Relaxed structures: InGaN2

In InGaN2, one N atom in 18 (site 6 of 6) was replaced by C or P. All runs used one cell of 36 atoms, in which the atoms and the lattice relaxed.

InGaN2 (Cm), relaxed in r2SCAN+D3(BJ):
{"group": "Cm", "cell": {"a": 12.342, "b": 3.341, "c": 7.994, "beta": 105.05}, "sites": [["Ga", "2a", 0.2266, 0, 0.4455], ["Ga", "2a", 0.3859, 0.5, 0.768], ["Ga", "2a", 0.4434, 0.5, 0.3967], ["In", "2a", 0.0533, 0.5, 0.1181], ["In", "2a", 0.1089, 0.5, 0.7117], ["In", "2a", 0.2828, 0, 0.0571], ["N", "2a", 0.0962, 0, 0.5452], ["N", "2a", 0.1593, 0, 0.1979], ["N", "2a", 0.2701, 0.5, 0.8906], ["N", "2a", 0.3191, 0.5, 0.5156], ["N", "2a", 0.4306, 0, 0.2646], ["N", "2a", 0.4736, 0, 0.839]]}

C substituting for N (site 6 of 6) in InGaN2 (Cm), 1 in 18, spin-polarized, relaxed in r2SCAN:
36
Lattice="-6.1617 -5.0521 0.0109 6.1617 -5.0521 -0.0109 -2.0991 0 7.7887" pbc="T T T"
In 3.389 -6.736 0.382
In 3.369 -3.361 0.44
In -2.792 -5.06 0.451
In 0.421 -8.42 0.932
In 0.421 -5.053 0.932
In 0.395 -1.684 0.851
N 1.594 -6.736 1.546
N -4.62 -5.067 1.546
N 1.542 -3.353 1.535
N -1.405 -8.391 2.068
N -1.405 -5.082 2.068
C -1.418 -1.684 2.117
Ga -1.532 -6.736 3.097
Ga 4.613 -5.019 3.086
Ga -1.548 -3.401 3.097
Ga 1.878 -6.736 3.479
Ga -4.319 -5.062 3.474
Ga 1.843 -3.359 3.463
N -3.317 -6.736 4.03
N 2.83 -5.023 4.024
N -3.332 -3.397 4.035
N 0.051 -6.736 4.252
N -6.122 -5.038 4.266
N 0.04 -3.382 4.255
In -0.153 -8.416 5.535
In -0.153 -5.056 5.535
In -0.15 -1.684 5.51
Ga -3.022 -6.736 5.992
Ga 3.145 -5.036 5.967
Ga -3.017 -3.384 5.978
N -2.08 -8.414 6.549
N -2.08 -5.059 6.549
N -2.085 -1.684 6.485
N -4.711 -6.736 6.944
N 1.462 -5.035 6.93
N -4.7 -3.385 6.941

C substituting for N (site 6 of 6) in InGaN2 (Cm), 1 in 18, spin-polarized, relaxed in PBE:
36
Lattice="-6.2372 -5.1024 0.0126 6.2372 -5.1024 -0.0126 -2.1269 0 7.8605" pbc="T T T"
In 3.423 -6.803 0.402
In 3.41 -3.396 0.441
In -2.827 -5.108 0.453
In 0.424 -8.508 0.937
In 0.424 -5.099 0.937
In 0.397 -1.701 0.877
N 1.566 -3.391 1.544
N 1.593 -6.803 1.555
N -4.671 -5.113 1.557
N -1.422 -8.478 2.082
N -1.422 -5.128 2.082
C -1.429 -1.701 2.12
Ga -1.551 -6.803 3.122
Ga 4.671 -5.081 3.104
Ga -1.566 -3.423 3.117
Ga 1.895 -6.803 3.507
Ga -4.371 -5.109 3.507
Ga 1.866 -3.395 3.494
N -3.356 -6.803 4.064
N 2.866 -5.077 4.058
N -3.372 -3.427 4.071
N 0.047 -6.803 4.296
N -6.197 -5.089 4.31
N 0.04 -3.415 4.298
In -0.158 -8.5 5.59
In -0.158 -5.106 5.59
In -0.153 -1.701 5.568
Ga -3.06 -6.803 6.047
Ga 3.182 -5.092 6.024
Ga -3.055 -3.412 6.037
N -2.105 -8.499 6.607
N -2.105 -5.107 6.607
N -2.103 -1.701 6.554
N -4.768 -6.803 7.01
N 1.476 -5.091 6.996
N -4.761 -3.413 7.009

C substituting for N (site 6 of 6) in InGaN2 (Cm), 1 in 18, spin-polarized, relaxed in r2SCAN+D3(BJ):
36
Lattice="-6.142 -5.0361 0.0115 6.142 -5.0361 -0.0115 -2.0932 0 7.7666" pbc="T T T"
In 3.378 -6.715 0.38
In -2.784 -5.044 0.449
In 3.358 -3.35 0.438
In 0.391 -1.679 0.848
In 0.419 -8.392 0.929
In 0.419 -5.037 0.929
N 1.589 -6.715 1.542
N -4.606 -5.051 1.542
N 1.536 -3.342 1.531
N -1.402 -8.364 2.063
N -1.402 -5.066 2.063
C -1.415 -1.679 2.111
Ga -1.528 -6.715 3.089
Ga 4.597 -5.003 3.076
Ga -1.545 -3.391 3.087
Ga 1.874 -6.715 3.47
Ga -4.304 -5.046 3.465
Ga 1.838 -3.348 3.454
N -3.306 -6.715 4.02
N 2.821 -5.007 4.012
N -3.321 -3.387 4.023
N 0.052 -6.715 4.239
N 0.039 -3.372 4.241
N -6.103 -5.022 4.253
In -0.154 -8.39 5.52
In -0.154 -5.04 5.52
In -0.15 -1.679 5.494
Ga 3.136 -5.02 5.949
Ga -3.012 -6.715 5.975
Ga -3.006 -3.374 5.961
N -2.074 -8.387 6.531
N -2.074 -5.043 6.531
N -2.079 -1.679 6.467
N -4.697 -6.715 6.924
N 1.457 -5.018 6.91
N -4.685 -3.375 6.921

P substituting for N (site 6 of 6) in InGaN2 (Cm), 1 in 18, relaxed in r2SCAN:
36
Lattice="-6.2358 -5.1012 -0.0046 6.2358 -5.1012 0.0046 -2.1049 0 7.8265" pbc="T T T"
In 3.246 -6.802 0.306
In -2.772 -5.078 0.439
In 3.464 -3.424 0.444
In 0.659 -1.7 0.739
In 0.414 -8.526 0.953
In 0.414 -5.077 0.953
N -4.598 -5.069 1.532
N 1.638 -3.433 1.536
N 1.503 -6.802 1.555
P -1.37 -1.7 2.037
N -1.416 -8.434 2.09
N -1.416 -5.17 2.09
Ga -1.543 -6.802 3.127
Ga 4.659 -4.897 3.223
Ga -1.576 -3.605 3.219
Ga 1.885 -6.802 3.482
Ga -4.374 -5.104 3.478
Ga 1.862 -3.398 3.483
N -3.367 -6.802 4.052
N 2.857 -5.058 4.07
N -3.379 -3.444 4.066
N 0.049 -6.802 4.297
N -6.18 -5.05 4.296
N 0.056 -3.452 4.301
In -0.113 -1.7 5.495
In -0.152 -8.491 5.59
In -0.152 -5.112 5.59
Ga -3.065 -6.802 6.028
Ga 3.187 -5.102 6.019
Ga -3.049 -3.4 6.014
N -2.061 -1.7 6.464
N -2.113 -8.502 6.589
N -2.113 -5.101 6.589
N 1.484 -5.081 6.945
N -4.751 -3.421 6.94
N -4.771 -6.802 6.984

P substituting for N (site 6 of 6) in InGaN2 (Cm), 1 in 18, relaxed in PBE:
36
Lattice="-6.3044 -5.1564 -0.0018 6.3044 -5.1564 0.0018 -2.1316 0 7.905" pbc="T T T"
In 3.287 -6.875 0.309
In -2.811 -5.135 0.445
In 3.494 -3.459 0.447
In 0.654 -1.719 0.754
In 0.419 -8.616 0.958
In 0.419 -5.135 0.958
N -4.656 -5.125 1.546
N 1.649 -3.469 1.548
N 1.52 -6.875 1.563
N -1.431 -8.526 2.105
N -1.431 -5.224 2.105
P -1.39 -1.719 2.064
Ga -1.559 -6.875 3.154
Ga 4.711 -4.948 3.252
Ga -1.594 -3.646 3.25
Ga 1.907 -6.875 3.511
Ga -4.426 -5.16 3.515
Ga 1.878 -3.434 3.516
N -3.403 -6.875 4.09
N 2.888 -5.111 4.109
N -3.416 -3.483 4.107
N 0.05 -6.875 4.342
N -6.251 -5.108 4.347
N 0.053 -3.486 4.349
In -0.152 -8.583 5.647
In -0.152 -5.167 5.647
In -0.122 -1.719 5.558
Ga -3.099 -6.875 6.089
Ga 3.22 -5.155 6.08
Ga -3.084 -3.439 6.078
N -2.086 -1.719 6.535
N -2.133 -8.594 6.652
N -2.133 -5.157 6.652
N 1.498 -5.135 7.018
N -4.807 -3.459 7.016
N -4.824 -6.875 7.056

P substituting for N (site 6 of 6) in InGaN2 (Cm), 1 in 18, relaxed in r2SCAN+D3(BJ):
36
Lattice="-6.2156 -5.0841 -0.0043 6.2156 -5.0841 0.0043 -2.0984 0 7.8031" pbc="T T T"
In 3.233 -6.779 0.306
In -2.762 -5.061 0.437
In 3.454 -3.413 0.442
In 0.658 -1.695 0.733
In 0.411 -8.498 0.95
In 0.411 -5.06 0.95
N -4.582 -5.052 1.528
N 1.633 -3.422 1.532
N 1.497 -6.779 1.552
P -1.364 -1.695 2.03
N -1.412 -8.405 2.085
N -1.412 -5.153 2.085
Ga -1.539 -6.779 3.119
Ga 4.643 -4.881 3.214
Ga -1.573 -3.592 3.209
Ga 1.88 -6.779 3.473
Ga -4.36 -5.087 3.468
Ga 1.856 -3.387 3.472
N -3.357 -6.779 4.04
N 2.846 -5.042 4.058
N -3.369 -3.431 4.053
N 0.05 -6.779 4.284
N -6.159 -5.033 4.282
N 0.056 -3.441 4.287
In -0.112 -1.695 5.478
In -0.153 -8.463 5.575
In -0.153 -5.095 5.575
Ga -3.055 -6.779 6.01
Ga 3.177 -5.085 6
Ga -3.038 -3.388 5.996
N -2.055 -1.695 6.442
N -2.107 -8.474 6.57
N -2.107 -5.084 6.57
N 1.48 -5.064 6.923
N -4.736 -3.409 6.919
N -4.756 -6.779 6.962
